Relaxed structures from a DFT study of Ru on Pb's site in Pb2ZrTiO6 (R3m)

They can include metastable forms and reference structures, such as a clean host or a free molecule. Learned potentials proposed many of the starting structures, and made any amorphous part.

A periodic cell (O36Pb11RuTi6Zr6, atomic moments summing to 1.9 μB), relaxed in r2SCAN:
60
Lattice="5.7339 -6.621 -4.7477 -2.867 8.2762 -4.7477 5.7339 6.621 4.7477" pbc="T T T"
O 4.074 2.472 -7.686
Ti 2.833 1.698 -6.23
O 4.344 0.824 -5.367
O 5.782 -1.692 -5.272
O 7.044 5.692 -5.261
O 1.355 5.819 -5.263
O 4.269 5.756 -5.344
O 2.862 3.252 -5.227
Pb 0.043 3.323 -4.808
Pb 5.738 3.385 -4.825
Ru -1.75 7.629 -4.341
Zr 5.669 0.049 -3.912
Zr 8.586 4.926 -3.904
Zr 2.906 5.015 -3.919
O 4.207 -0.945 -2.891
O 7.144 -0.94 -2.865
O 4.38 4.044 -2.874
O 1.41 4.106 -2.863
O 8.561 6.755 -2.931
O 4.124 9.169 -2.925
O 5.812 1.729 -2.834
O 7.11 4.075 -2.839
O 2.922 6.733 -2.843
O 1.41 9.003 -2.811
Pb 5.904 -3.1 -2.573
O 7.038 8.98 -2.594
Pb 2.714 1.852 -2.523
Pb 8.424 1.635 -2.448
Pb 0.233 6.507 -2.447
Pb 5.808 6.719 -2.43
Ti 2.908 -1.669 -1.602
Ti 8.681 -1.649 -1.493
Ti -0.04 3.275 -1.487
Ti 5.701 3.332 -1.489
Ti 2.9 8.279 -1.504
O 2.767 0.042 -0.637
O 1.493 2.589 -0.591
O 4.403 7.543 -0.591
O 2.885 9.944 -0.572
O 4.227 12.459 -0.592
O 8.44 -0.014 -0.533
O 4.329 2.474 -0.507
O 7.144 2.485 -0.55
O 10.034 2.492 -0.535
O 5.72 4.959 -0.536
O 7.265 7.303 -0.508
O 1.549 7.415 -0.479
Pb 5.85 0.106 -0.086
Pb 2.751 4.951 -0.057
Pb 8.501 5.017 -0.114
Zr 2.868 1.652 0.84
Zr 8.735 1.615 0.865
Zr 5.694 6.607 0.92
O 7.218 5.687 1.847
O 2.761 3.394 1.877
O 8.489 3.37 1.897
O 4.142 5.775 1.916
O 5.835 8.401 1.859
O 4.408 10.755 1.889
Pb 5.912 3.197 2.163

A periodic cell (O36Pb11RuTi6Zr6, charge +2, atomic moments summing to 1.9 μB), relaxed in r2SCAN:
60
Lattice="5.7339 -6.621 -4.7477 -2.867 8.2762 -4.7477 5.7339 6.621 4.7477" pbc="T T T"
O 3.868 2.531 -7.993
Ti 2.864 1.618 -6.159
O 4.313 0.783 -5.404
O 7.203 5.541 -5.434
O 1.488 5.814 -5.358
O 2.895 3.272 -5.295
O 5.699 -1.759 -5.193
O 4.446 5.813 -5.144
O 4.644 -4.443 -5.03
Pb 5.906 3.386 -4.937
Pb 2.991 -1.544 -4.849
Ru 8.011 8.596 -4.262
Zr 5.851 -0.006 -3.851
Zr 2.904 4.941 -3.934
Zr 8.615 5.068 -3.933
O 8.353 6.922 -3.086
O 4.211 -0.818 -2.89
O 5.692 1.777 -2.898
O 1.221 4.19 -2.918
O 6.988 4.206 -2.909
O 2.768 6.705 -2.887
O 4.126 9.095 -2.841
Pb 8.763 1.906 -2.698
O 4.245 4.079 -2.7
O 1.327 9.004 -2.743
O 7.087 9.106 -2.676
Pb 5.572 -3.25 -2.604
O 7.267 -0.798 -2.632
Pb 3.11 1.681 -2.526
Pb 5.699 6.525 -2.506
Pb 0.212 6.599 -2.49
Ti 8.605 -1.736 -1.564
Ti 2.842 -1.623 -1.514
Ti 0.133 3.281 -1.493
Ti 5.762 3.323 -1.545
Ti 2.899 8.28 -1.502
O 7.291 2.505 -0.671
O 1.64 2.598 -0.712
O 1.471 7.308 -0.552
O 4.286 7.376 -0.562
O 2.991 -0.033 -0.544
O 4.407 2.407 -0.491
O 5.71 4.926 -0.526
O 7.262 7.349 -0.484
O 4.4 12.259 -0.535
O 9.15 -0.16 -0.287
O 2.823 9.752 -0.333
Pb 3.037 4.975 -0.183
Pb 5.539 -0.075 -0.096
Pb 5.703 10.031 -0.073
Zr 2.83 1.652 0.81
Zr 8.412 1.735 0.829
Zr 5.767 6.648 0.905
O 8.707 3.412 1.836
O 2.778 3.378 1.904
O 4.285 5.618 1.87
O 5.635 8.41 1.868
O 7.198 5.657 1.964
O 4.168 10.67 2.058
Pb 5.686 3.519 2.17

A periodic cell (O36Pb11RuTi6Zr6, charge +4), relaxed in r2SCAN:
60
Lattice="5.7339 -6.621 -4.7477 -2.867 8.2762 -4.7477 5.7339 6.621 4.7477" pbc="T T T"
O 4.085 2.332 -7.708
Ti 2.858 1.744 -6.08
O 4.284 0.786 -5.39
O 1.409 5.728 -5.218
O 7.111 5.665 -5.222
O 4.261 5.783 -5.243
O 5.74 -1.846 -5.077
O 2.766 3.23 -5.109
Pb 0.099 3.377 -4.865
Pb 5.803 3.383 -4.809
Ru 5.745 -5.739 -4.45
Zr 5.678 0.015 -3.941
Zr 2.914 4.939 -3.824
O 7.38 8.91 -2.974
O 5.881 1.783 -2.875
O 2.81 6.731 -2.876
O 7.196 -0.866 -2.803
O 4.432 4.149 -2.753
O 4.255 -0.85 -2.749
O 1.333 4.174 -2.704
O 7.109 4.288 -2.745
O 4.202 9.056 -2.688
Pb 0.238 6.713 -2.578
O 1.396 8.974 -2.639
Pb 5.815 -2.946 -2.539
Pb 8.383 1.479 -2.483
Pb 5.685 6.449 -2.457
Pb 2.823 1.395 -2.384
Ti -0.042 3.435 -1.613
Ti 5.721 3.318 -1.472
Ti 2.903 8.203 -1.49
Ti 2.888 -1.697 -1.432
Ti 8.643 -1.675 -1.428
O 7.2 7.345 -0.662
O 1.471 7.231 -0.55
O 2.977 -0.071 -0.478
O 8.434 -0.052 -0.499
O 4.331 2.439 -0.497
O 7.254 2.507 -0.531
O 4.271 7.284 -0.539
O 4.356 12.249 -0.49
O 1.266 2.19 -0.378
O 10.246 2.196 -0.354
O 5.797 4.888 -0.426
O 2.787 9.712 -0.284
Pb 5.767 -0.142 -0.165
Pb 8.468 4.895 -0.074
Pb 2.821 5.043 -0.042
Zr 2.882 11.369 0.736
Zr 8.463 1.616 0.906
Zr 3.027 1.682 0.922
Zr 5.689 6.675 0.918
O 5.816 8.438 1.839
O 8.62 3.364 1.903
O 4.213 5.666 1.927
O 7.252 5.718 1.909
O 2.754 3.358 1.963
O 4.299 10.766 2.114
Pb 5.797 3.615 2.195
O 5.739 6.183 4.093

A periodic cell (O36Pb11RuTi6Zr6, charge -2), relaxed in r2SCAN:
60
Lattice="5.7339 -6.621 -4.7477 -2.867 8.2762 -4.7477 5.7339 6.621 4.7477" pbc="T T T"
O 4.227 2.464 -7.412
Ti 2.915 1.714 -6.311
O 5.884 -1.676 -5.27
O 7.135 5.558 -5.302
O 1.472 5.675 -5.325
O 4.397 5.659 -5.261
O 4.202 0.671 -5.219
Pb 0.208 3.543 -5.195
O 2.791 3.15 -5.072
O 4.596 -4.163 -4.975
Pb 2.856 -1.378 -4.998
Pb 5.864 3.483 -4.902
Zr 5.756 0.05 -3.915
Zr 2.927 5.005 -3.91
Zr 8.67 5.058 -3.931
Pb 8.397 1.844 -2.872
O 1.28 4.205 -2.87
O 6.978 4.169 -2.854
O 1.501 9.129 -2.862
O 4.346 -1.023 -2.848
O 7.318 -0.849 -2.783
O 5.607 1.71 -2.806
O 2.737 6.723 -2.845
O 4.222 9.032 -2.845
O 0.241 1.654 -2.675
O 4.233 4.03 -2.672
O 8.473 6.632 -2.732
Pb 5.536 -3.112 -2.619
Pb 2.965 1.851 -2.587
Pb 6.023 6.81 -2.622
Pb 0.238 6.529 -2.476
O 7.079 9.024 -2.525
Ti 2.775 -1.622 -1.587
Ti -0.031 3.258 -1.602
Ti 8.627 -1.632 -1.537
Ti 5.742 3.35 -1.479
Ti 2.96 8.3 -1.545
O 7.239 2.421 -0.6
O 1.654 2.648 -0.594
O 1.402 7.463 -0.593
O 3.02 -0.067 -0.515
O 4.43 2.373 -0.452
O 7.192 7.26 -0.477
O 2.841 9.899 -0.542
O 4.421 12.353 -0.45
O 5.736 4.851 -0.384
O 4.258 7.462 -0.437
O 8.79 -0.231 -0.243
Pb 2.702 4.791 -0.189
Pb 5.573 0.177 -0.117
Zr 2.724 1.567 0.826
Zr 8.645 1.658 0.78
Zr 5.715 6.626 0.835
O 2.978 3.376 1.835
O 7.341 5.689 1.883
O 8.684 3.259 2.044
Pb 5.477 3.226 2.134
O 4.418 5.617 2.123
O 4.239 10.595 2.055
Ru 4.542 7.339 3.313

A periodic cell (O36Pb11RuTi6Zr6, charge -1, atomic moments summing to 1 μB), relaxed in r2SCAN:
60
Lattice="5.7339 -6.621 -4.7477 -2.867 8.2762 -4.7477 5.7339 6.621 4.7477" pbc="T T T"
O 4.028 2.546 -7.615
Ti 2.867 1.709 -6.248
O 4.344 0.816 -5.362
O 4.267 5.743 -5.348
O 7.044 5.692 -5.262
O 5.794 -1.727 -5.227
O 2.818 3.245 -5.195
O 1.359 5.802 -5.247
Pb 0.1 3.298 -4.841
Pb 5.827 3.413 -4.819
Ru -1.646 7.549 -4.215
Zr 5.677 0.039 -3.917
Zr 2.928 4.999 -3.905
Zr 8.651 4.99 -3.921
O 4.212 -0.925 -2.884
O 7.15 -0.948 -2.857
O 4.411 4.049 -2.872
O 7.157 4.05 -2.877
O 2.945 6.744 -2.852
O 8.493 6.763 -2.872
O 4.112 9.196 -2.936
O 5.824 1.72 -2.826
O 1.437 4.085 -2.846
O 1.395 8.985 -2.799
Pb 5.908 -3.131 -2.564
O 7.006 9 -2.574
Pb 8.399 1.714 -2.486
Pb 2.679 1.799 -2.531
Pb 0.249 6.524 -2.486
Pb 5.867 6.726 -2.432
Ti 2.9 -1.684 -1.592
Ti 8.677 -1.643 -1.499
Ti -0.038 3.281 -1.488
Ti 5.683 3.317 -1.487
Ti 2.908 8.28 -1.487
O 4.226 12.424 -0.669
O 2.775 0.016 -0.638
O 7.153 2.485 -0.564
O 10.034 2.483 -0.553
O 1.496 2.566 -0.593
O 4.419 7.56 -0.592
O 2.875 9.954 -0.575
O 8.434 -0.031 -0.519
O 4.33 2.47 -0.497
O 5.737 4.953 -0.543
O 7.251 7.319 -0.489
O 1.586 7.444 -0.428
Pb 5.858 0.083 -0.08
Pb 8.501 5.046 -0.11
Pb 2.737 4.894 -0.049
Zr 2.824 1.593 0.846
Zr 8.733 1.62 0.847
Zr 5.686 6.602 0.912
O 7.228 5.705 1.832
O 2.749 3.378 1.864
O 8.504 3.382 1.865
O 4.147 5.753 1.915
O 5.845 8.395 1.856
O 4.432 10.771 1.892
Pb 5.894 3.194 2.155

A periodic cell (O36Pb11RuTi6Zr6, charge +1, atomic moments summing to 2.9 μB), relaxed in r2SCAN:
60
Lattice="5.7339 -6.621 -4.7477 -2.867 8.2762 -4.7477 5.7339 6.621 4.7477" pbc="T T T"
O 4.092 2.474 -7.755
Ti 2.814 1.702 -6.222
O 4.359 0.837 -5.4
O 5.789 -1.666 -5.283
O 4.255 5.778 -5.342
O 2.91 3.26 -5.247
O 7.026 5.67 -5.242
O 1.34 5.838 -5.239
Pb 5.669 3.363 -4.839
Ru -1.818 7.652 -4.312
Zr 5.674 0.059 -3.925
Zr 8.558 4.847 -3.911
Zr 2.892 5.01 -3.92
O 8.549 6.738 -2.977
O 4.198 -0.901 -2.85
O 7.148 -0.934 -2.88
O 1.416 4.095 -2.86
O 4.391 4.053 -2.88
O 4.147 9.142 -2.929
O 5.827 1.736 -2.84
O 7.118 4.064 -2.802
O 2.944 6.723 -2.83
O 1.429 9.005 -2.8
Pb 5.966 -3.129 -2.595
O 7.07 8.977 -2.607
Pb 2.662 1.835 -2.517
Pb 0.226 6.516 -2.458
Pb 8.433 1.618 -2.438
Pb 5.756 6.698 -2.446
Ti 2.971 -1.71 -1.675
Ti 8.691 -1.658 -1.478
Ti -0.035 3.288 -1.471
Ti 5.71 3.324 -1.502
Ti 2.909 8.273 -1.526
O 2.613 0.021 -0.58
O 1.506 2.629 -0.568
O 5.742 4.96 -0.55
O 4.407 7.533 -0.58
O 2.954 9.954 -0.587
O 8.45 -0.008 -0.525
O 4.34 2.44 -0.52
O 7.153 2.501 -0.529
O 10.044 2.511 -0.506
O 7.286 7.307 -0.504
O 1.56 7.414 -0.485
O 4.161 12.577 -0.542
Pb 8.429 5.044 -0.197
Pb 5.893 0.076 -0.105
Pb 2.724 5.007 -0.087
Pb 5.747 9.923 -0.047
Zr 2.95 1.715 0.839
Zr 8.747 1.606 0.864
Zr 5.682 6.596 0.931
O 7.223 5.651 1.808
O 2.749 3.388 1.914
O 4.149 5.755 1.931
O 5.846 8.386 1.88
O 4.41 10.745 1.889
O 8.475 3.338 1.996
Pb 5.937 3.228 2.162

A periodic cell (O36Pb11RuTi6Zr6, charge +3, atomic moments summing to 2.8 μB), relaxed in r2SCAN:
60
Lattice="5.7339 -6.621 -4.7477 -2.867 8.2762 -4.7477 5.7339 6.621 4.7477" pbc="T T T"
O 3.876 2.522 -7.947
Ti 2.902 1.622 -6.11
O 4.328 0.754 -5.392
O 7.218 5.558 -5.443
O 1.491 5.785 -5.364
O 2.907 3.225 -5.214
O 5.661 -1.818 -5.142
O 4.471 5.804 -5.12
O 4.724 -4.563 -4.985
Pb 5.91 3.394 -4.963
Pb 2.994 -1.57 -4.877
Pb -0.019 3.438 -4.857
Ru 7.991 8.63 -4.181
Zr 2.924 4.963 -3.955
Zr 5.851 0.001 -3.852
Zr 8.614 5.039 -3.946
O 8.348 6.955 -3.156
O 4.231 -0.835 -2.857
O 5.693 1.793 -2.917
O 1.218 4.22 -2.904
O 6.961 4.259 -2.905
O 2.762 6.72 -2.894
Pb 8.777 1.876 -2.756
O 4.096 9.123 -2.811
Pb 5.555 -3.158 -2.666
O 4.22 4.092 -2.66
O 1.301 9.002 -2.715
O 7.093 9.139 -2.659
O 7.25 -0.804 -2.61
Pb 3.109 1.705 -2.533
Pb 5.683 6.483 -2.535
Pb 0.214 6.654 -2.533
Ti 8.612 -1.753 -1.588
Ti 0.184 3.324 -1.55
Ti 5.755 3.331 -1.553
Ti 2.832 -1.622 -1.524
Ti 2.881 8.271 -1.509
O 7.305 2.52 -0.7
O 1.653 2.594 -0.722
O 1.47 7.269 -0.558
O 4.27 7.369 -0.556
O 2.986 -0.069 -0.505
O 4.425 2.366 -0.492
O 5.694 4.912 -0.499
O 7.265 7.332 -0.515
O 4.413 12.221 -0.546
O 2.793 9.731 -0.293
O 9.137 -0.154 -0.205
Pb 5.508 -0.09 -0.155
Pb 3.05 5.028 -0.221
Zr 2.837 1.67 0.801
Zr 8.331 1.715 0.81
Zr 5.777 6.661 0.899
O 8.738 3.389 1.793
O 2.795 3.383 1.912
O 4.28 5.658 1.89
O 5.633 8.423 1.866
O 7.205 5.656 1.966
Pb 5.678 3.553 2.149
O 4.156 10.666 2.079

A periodic cell (O36Pb11RuTi6Zr6, charge +5, atomic moments summing to 0.9 μB), relaxed in r2SCAN:
60
Lattice="5.7339 -6.621 -4.7477 -2.867 8.2762 -4.7477 5.7339 6.621 4.7477" pbc="T T T"
O 4.08 2.315 -7.739
Ti 2.856 1.723 -6.07
O 4.285 0.784 -5.392
O 1.41 5.727 -5.228
O 7.122 5.686 -5.222
O 4.263 5.779 -5.249
O 5.741 -1.89 -5.064
O 2.754 3.223 -5.124
Pb 0.1 3.385 -4.904
Pb 5.807 3.369 -4.815
Ru 5.747 -5.69 -4.428
Zr 5.689 -0.004 -3.954
Zr 8.606 4.75 -4.018
Zr 2.924 4.936 -3.832
O 7.383 8.893 -3.009
O 5.884 1.774 -2.889
O 2.814 6.73 -2.885
O 7.197 -0.874 -2.803
O 4.248 -0.84 -2.755
O 4.426 4.134 -2.759
O 1.319 4.197 -2.721
O 7.099 4.295 -2.747
O 4.189 9.057 -2.687
Pb 0.253 6.705 -2.606
O 1.395 8.969 -2.63
Pb 5.822 -2.939 -2.528
Pb 8.364 1.471 -2.5
Pb 5.676 6.431 -2.459
Pb 2.881 1.364 -2.408
Ti -0.045 3.456 -1.669
Ti 5.725 3.326 -1.478
Ti 2.903 8.193 -1.478
Ti 2.884 -1.698 -1.433
Ti 8.648 -1.671 -1.428
O 7.197 7.34 -0.665
O 1.473 7.21 -0.562
O 2.971 -0.071 -0.475
O 8.433 -0.048 -0.502
O 4.34 2.432 -0.502
O 7.257 2.514 -0.539
O 4.272 7.286 -0.535
O 4.351 12.253 -0.492
O 1.257 2.154 -0.37
O 10.244 2.153 -0.356
O 5.784 4.89 -0.43
O 2.778 9.707 -0.278
Pb 5.776 -0.16 -0.175
Pb 8.467 4.893 -0.073
Pb 2.833 5.034 -0.041
Zr 8.419 1.615 0.906
Zr 3.071 1.681 0.918
Zr 5.689 6.683 0.925
O 5.818 8.451 1.847
O 8.63 3.355 1.904
O 4.214 5.672 1.931
O 7.251 5.72 1.911
O 2.76 3.35 1.959
O 4.288 10.789 2.12
Pb 5.788 3.622 2.199
O 5.741 6.228 4.091

A periodic cell (O36Pb11RuTi6Zr6, atomic moments summing to 1.9 μB), relaxed in r2SCAN:
60
Lattice="5.7339 -6.621 -4.7477 -2.867 8.2762 -4.7477 5.7339 6.621 4.7477" pbc="T T T"
O 4.297 2.413 -7.608
Ti 2.84 1.62 -6.235
O 5.584 -1.642 -5.305
O 4.325 0.853 -5.342
O 2.939 3.339 -5.339
O 4.356 5.77 -5.297
O 7.188 5.796 -5.342
O 1.466 5.873 -5.284
Pb 5.58 3.425 -4.885
Pb 3.044 8.095 -4.779
Zr 5.782 -0.004 -3.958
Zr 8.548 5.006 -3.891
Zr 2.785 4.867 -3.848
O 4.121 -0.772 -2.901
O 5.662 1.801 -2.893
O 4.441 4.195 -2.912
O 1.54 8.988 -2.919
O 7.328 9.115 -2.883
O 7.202 -0.903 -2.849
O 1.275 4.101 -2.802
O 7.106 4.112 -2.801
O 2.977 6.646 -2.832
O 8.657 6.731 -2.849
O 4.285 9.034 -2.784
Pb 5.795 -3.39 -2.489
Pb 8.774 1.787 -2.512
Pb 5.519 6.561 -2.477
Pb -0.079 6.723 -2.507
Ru 3.986 1.039 -1.959
Ti 2.845 -1.755 -1.534
Ti 8.6 -1.623 -1.538
Ti 0.058 3.305 -1.481
Ti 5.787 3.352 -1.539
Ti 2.841 8.318 -1.516
O 2.79 0.03 -0.655
O 9.94 2.512 -0.583
O 4.223 2.567 -0.621
O 5.647 4.989 -0.568
O 1.436 7.393 -0.592
O 8.605 -0.014 -0.535
O 7.096 2.521 -0.487
O 4.276 7.446 -0.516
O 7.194 7.46 -0.513
O 2.859 9.907 -0.542
O 4.358 12.347 -0.533
O 1.25 2.515 -0.351
Pb 8.65 4.916 -0.12
Pb 2.969 5.051 -0.083
Pb 0.037 0.111 -0.04
Pb 5.576 9.893 -0.034
Zr 2.887 1.668 0.814
Zr 8.607 1.643 0.873
Zr 5.815 6.646 0.892
O 2.915 3.373 1.897
O 8.728 3.406 1.896
O 7.14 5.541 1.897
O 4.218 5.719 1.859
O 5.605 8.354 1.944
O 4.289 10.646 1.852
Pb 5.666 3.426 2.234

A periodic cell (O36Pb11RuTi6Zr6, charge +2, atomic moments summing to 1.9 μB), relaxed in r2SCAN:
60
Lattice="5.7339 -6.621 -4.7477 -2.867 8.2762 -4.7477 5.7339 6.621 4.7477" pbc="T T T"
O 4.132 2.366 -7.648
Ti 2.883 1.67 -6.256
O 5.741 -1.69 -5.307
O 4.197 0.762 -5.258
O 2.682 3.315 -5.34
O 7.166 5.76 -5.313
O 1.497 5.969 -5.282
Pb 5.914 3.561 -5.126
O 4.388 5.726 -5.135
Pb 3.105 -1.541 -5.047
Pb 0.148 3.23 -4.973
Zr 5.726 0.072 -3.871
Zr 2.839 4.935 -3.924
Zr 8.684 4.994 -3.931
O 4.267 -1.103 -3.004
O 6.911 4.061 -2.973
O 1.113 4.2 -3.006
O 1.386 8.907 -2.885
O 7.147 8.931 -2.869
O 7.167 -0.946 -2.771
O 8.436 6.63 -2.786
O 4.181 9.01 -2.848
O 2.773 6.595 -2.738
Pb 5.64 -3.136 -2.561
O 3.896 3.705 -2.597
Pb 5.888 6.747 -2.573
O 5.348 1.597 -2.545
Pb 8.913 1.736 -2.548
Pb 0.181 6.615 -2.507
Ru 3.442 1.966 -1.859
Ti 2.873 -1.678 -1.636
Ti 0.09 3.328 -1.577
Ti 8.545 -1.599 -1.535
Ti 5.939 3.383 -1.524
Ti 2.907 8.288 -1.518
O 3.091 0.277 -0.921
O 1.728 2.561 -0.809
O 7.283 2.604 -0.566
O 5.662 4.974 -0.61
O 2.737 9.934 -0.575
O 8.657 -0.026 -0.533
O 1.398 7.443 -0.473
O 4.197 7.437 -0.469
O 7.09 7.491 -0.55
O 10.206 2.407 -0.445
O 4.373 12.517 -0.447
O 4.425 2.514 -0.323
Pb 2.963 5.167 -0.18
Pb 5.668 -0.061 -0.073
Pb 11.296 0.015 -0.1
Zr 2.781 1.66 0.937
Zr 8.582 1.674 0.86
Zr 5.824 6.616 0.858
O 7.213 5.599 1.892
O 4.233 5.668 1.88
O 5.626 8.344 1.896
O 2.841 3.274 2.054
O 8.651 3.282 2.09
O 4.168 10.611 2.055
Pb 5.674 3.485 2.233

A periodic cell (O36Pb11RuTi6Zr6, charge +4), relaxed in r2SCAN:
60
Lattice="5.7339 -6.621 -4.7477 -2.867 8.2762 -4.7477 5.7339 6.621 4.7477" pbc="T T T"
O 4.17 2.489 -7.456
Ti 2.893 1.628 -6.183
O 4.236 0.709 -5.268
O 4.263 5.823 -5.276
O 5.899 -1.676 -5.183
O 2.751 3.321 -5.239
O 1.38 5.771 -5.218
O 7.13 5.759 -5.23
Pb 6.032 3.209 -4.956
Pb 2.924 -1.462 -4.888
Pb 0.328 3.369 -4.854
Pb 3.015 8.157 -4.785
Zr 5.681 0.077 -3.816
Zr 3.055 4.85 -3.733
O 3.3 1.863 -3.016
O 5.98 1.868 -2.893
O 8.505 6.765 -2.872
O 1.519 9.138 -2.874
O 4.318 -0.993 -2.792
O 7.331 -0.725 -2.829
O 1.347 4.236 -2.811
O 2.81 6.716 -2.839
O 4.236 9.037 -2.781
O 7.141 9.053 -2.784
O 1.63 -0.522 -2.716
O 0.339 1.688 -2.692
O 7.23 4.261 -2.699
Pb 5.918 6.865 -2.621
Pb 8.483 1.483 -2.492
O 4.447 4.155 -2.496
Pb 0.315 6.547 -2.529
Pb 5.769 -3.258 -2.381
Ru 2.114 1.231 -2.09
Ti 6.012 3.483 -1.656
Ti 2.964 -1.748 -1.522
Ti 8.639 -1.686 -1.482
Ti -0.092 3.433 -1.482
Ti 2.943 8.307 -1.504
O 2.881 0.196 -0.653
O 1.621 2.426 -0.66
O 7.142 7.387 -0.558
O 1.395 7.493 -0.579
O 7.082 2.343 -0.511
O 2.751 9.929 -0.476
O 4.296 12.522 -0.547
O 8.64 -0.046 -0.428
O 10.133 2.51 -0.432
O 4.232 7.437 -0.434
O 5.873 4.775 -0.215
Pb 2.705 5.056 -0.09
Pb 11.193 -0.041 -0.041
Zr 5.632 6.543 0.756
Zr 3.032 11.647 0.837
Zr 8.57 1.759 0.863
Zr 2.747 1.598 1.046
O 2.86 3.447 1.842
O 8.422 3.493 1.929
O 4.419 10.714 2.003
O 4.317 5.778 2.065
Pb 5.732 3.335 2.253

A periodic cell (O36Pb11RuTi6Zr6, charge -2), relaxed in r2SCAN:
60
Lattice="5.7339 -6.621 -4.7477 -2.867 8.2762 -4.7477 5.7339 6.621 4.7477" pbc="T T T"
O 4.242 2.525 -7.609
Ti 2.845 1.632 -6.228
O 4.331 0.866 -5.363
O 5.62 -1.622 -5.318
O 2.917 3.333 -5.317
O 4.368 5.759 -5.309
O 7.193 5.792 -5.345
O 1.429 5.878 -5.248
Pb 5.644 3.371 -4.865
Zr 5.738 -0.002 -3.902
Zr 2.804 4.904 -3.876
Zr 8.56 5.008 -3.896
O 4.066 -0.84 -2.952
O 5.629 1.84 -2.935
O 4.449 4.232 -2.919
O 8.671 6.759 -2.881
O 1.505 8.976 -2.87
O 7.295 9.102 -2.864
O 7.181 -0.873 -2.822
O 1.278 4.109 -2.835
O 7.102 4.112 -2.826
O 2.936 6.614 -2.739
O 4.276 9.106 -2.697
Pb 6.011 -3.472 -2.578
Pb 8.781 1.765 -2.51
Pb 5.502 6.484 -2.485
Pb 0.006 6.696 -2.446
Ru 4.111 0.912 -1.756
Ti 8.65 -1.654 -1.549
Ti 2.935 -1.637 -1.546
Ti 0.049 3.315 -1.493
Ti 5.723 3.276 -1.549
Ti 2.861 8.307 -1.515
O 2.608 -0.01 -0.564
O 8.665 -0.001 -0.588
O 9.921 2.558 -0.574
O 4.164 2.692 -0.596
O 5.681 5.005 -0.589
O 4.34 12.278 -0.583
O 7.077 2.489 -0.504
O 1.409 7.422 -0.544
O 4.275 7.441 -0.508
O 7.208 7.461 -0.506
O 2.833 9.88 -0.489
O 1.237 2.531 -0.367
Pb 5.929 -0.137 -0.183
Pb 0.081 0.088 -0.053
Pb 8.576 4.873 -0.118
Pb 2.942 5.006 -0.092
Pb 5.6 9.998 -0.069
Zr 2.962 1.628 0.763
Zr 8.613 1.615 0.885
Zr 5.795 6.664 0.864
O 4.195 5.717 1.823
O 2.794 3.386 1.862
O 8.591 3.395 1.863
O 7.102 5.567 1.9
O 4.308 10.676 1.854
O 5.577 8.353 1.957
Pb 5.901 3.421 2.244

A periodic cell (O36Pb11RuTi6Zr6, charge -1, atomic moments summing to 1 μB), relaxed in r2SCAN:
60
Lattice="5.7339 -6.621 -4.7477 -2.867 8.2762 -4.7477 5.7339 6.621 4.7477" pbc="T T T"
O 4.26 2.51 -7.611
Ti 2.833 1.629 -6.236
O 4.341 0.877 -5.354
O 7.196 5.802 -5.352
O 5.596 -1.626 -5.309
O 2.956 3.336 -5.32
O 4.35 5.79 -5.314
O 1.433 5.889 -5.245
Pb 5.564 3.356 -4.874
Pb 3.097 8.09 -4.847
Zr 5.733 0.017 -3.911
Zr 2.784 4.885 -3.868
Zr 8.549 5.008 -3.897
O 7.185 -0.878 -2.852
O 4.098 -0.835 -2.884
O 5.643 1.849 -2.917
O 4.45 4.243 -2.917
O 8.698 6.75 -2.871
O 1.522 8.988 -2.894
O 7.31 9.097 -2.858
O 1.276 4.11 -2.814
O 7.114 4.121 -2.8
O 2.959 6.639 -2.798
O 4.279 9.068 -2.752
Pb 5.983 -3.439 -2.561
Pb 8.767 1.752 -2.496
Pb 5.488 6.534 -2.486
Pb -0.062 6.678 -2.469
Ru 4.069 0.933 -1.821
Ti 2.886 -1.691 -1.524
Ti 8.647 -1.649 -1.548
Ti 0.054 3.315 -1.495
Ti 5.779 3.352 -1.55
Ti 2.831 8.308 -1.517
O 2.638 -0.025 -0.572
O 8.62 -0.002 -0.573
O 9.927 2.55 -0.573
O 4.233 2.594 -0.626
O 5.677 4.998 -0.572
O 1.427 7.403 -0.558
O 4.337 12.279 -0.579
O 7.097 2.513 -0.501
O 4.276 7.434 -0.526
O 7.204 7.467 -0.509
O 2.865 9.886 -0.513
O 1.246 2.523 -0.371
Pb 0.092 0.106 -0.06
Pb 8.622 4.846 -0.119
Pb 2.92 5.058 -0.077
Pb 5.557 9.946 -0.066
Zr 2.943 1.64 0.773
Zr 8.627 1.623 0.888
Zr 5.807 6.663 0.875
O 4.191 5.735 1.832
O 2.82 3.386 1.864
O 8.61 3.392 1.878
O 7.107 5.563 1.909
O 5.577 8.359 1.949
O 4.305 10.682 1.851
Pb 5.841 3.416 2.234
